Sr4Ag3Sn (Pmm2)

The starting structure is a calculated one from the Alexandria database (agm003553656).

How was it computed?
VASP relaxed the cell in r2SCAN, with PBE PAW potentials (Sr_sv, Ag, Sn_d), a 500 eV cutoff, Gaussian smearing of 0.1 eV. A copy was also relaxed with PBEsol (VASP) and the machine-learned potential PET-OMAD-S.

Computing times, on virtual CPUs of a shared AMD EPYC server
Method | k-points | One run
r2SCAN (VASP) | 8×8×3 | not given
r2SCAN (GPAW) | 8×8×3 | 7.2 min on 8 CPUs
PBEsol (VASP) | 8×8×3 | not given
PET-OMAD-S | n/a | under 1 s on 1 CPU
One run is the wall time to compute the 8-atom cell from scratch, at fixed geometry with those k-points, plus any analysis of its bands, orbitals and charges, which differs between methods.

The density of states is a broadened average over interpolated bands, and can be 20% or more from the value at the Fermi level itself.

What does the calculation predict?
Property | r2SCAN | PBEsol | PET-OMAD-S
Formation energy (eV/atom) | −0.395 | −0.364 | −0.358
Volume per atom (Å³) | 32.71 | 31.31 | 31.23
Bulk modulus (GPa) | n/a | n/a | 28
Density of states at E_F (states/eV per atom) | 0.67 | 0.69 | n/a

It has no band gap in r2SCAN, and the states at the Fermi level are mainly Sn p, Ag p and Sr d.

What is known of its stability?
At 0 K, PET-OMAD-S finds no imaginary vibration in a supercell of 64 atoms.

Where are the atoms?
The crystal is orthorhombic, Pmm2 (No. 25), with a = 4.522 Å, b = 4.834 Å, c = 11.972 Å. Its sites are Sr 1a (0, 0, 0.0009), 1b (0, 1/2, 0.2820), 1c (1/2, 0, 0.4997), 1d (1/2, 1/2, 0.7803); Ag 1a (0, 0, 0.7050), 1b (0, 1/2, 0.5745), 1c (1/2, 0, 0.2095); Sn 1d (1/2, 1/2, 0.0683).